Relaxed structures: Ga3PAsSb

In Ga3PAsSb, every Ga atom was replaced by B, Al or In. Each began in the structure of Ga3PAsSb, and the atoms and the lattice relaxed within its symmetry.

In3PAsSb (Imm2), relaxed in LDA (Quantum ESPRESSO):
{"group": "Imm2", "cell": {"a": 4.317, "b": 4.317, "c": 18.25}, "sites": [["As", "2b", 0, 0.5, 0.2558], ["In", "2a", 0, 0, 0.337], ["In", "2a", 0, 0, 0.6745], ["In", "2a", 0, 0, 0.9885], ["P", "2b", 0, 0.5, 0.9127], ["Sb", "2b", 0, 0.5, 0.5815]]}

Al3PAsSb (Imm2), held on the lattice of Ga3PAsSb, relaxed in LDA (Quantum ESPRESSO):
{"group": "Imm2", "cell": {"a": 4.022, "b": 4.023, "c": 17.016}, "sites": [["Al", "2a", 0, 0, 0.3372], ["Al", "2a", 0, 0, 0.6756], ["Al", "2a", 0, 0, 0.9871], ["As", "2b", 0, 0.5, 0.2566], ["P", "2b", 0, 0.5, 0.912], ["Sb", "2b", 0, 0.5, 0.5814]]}
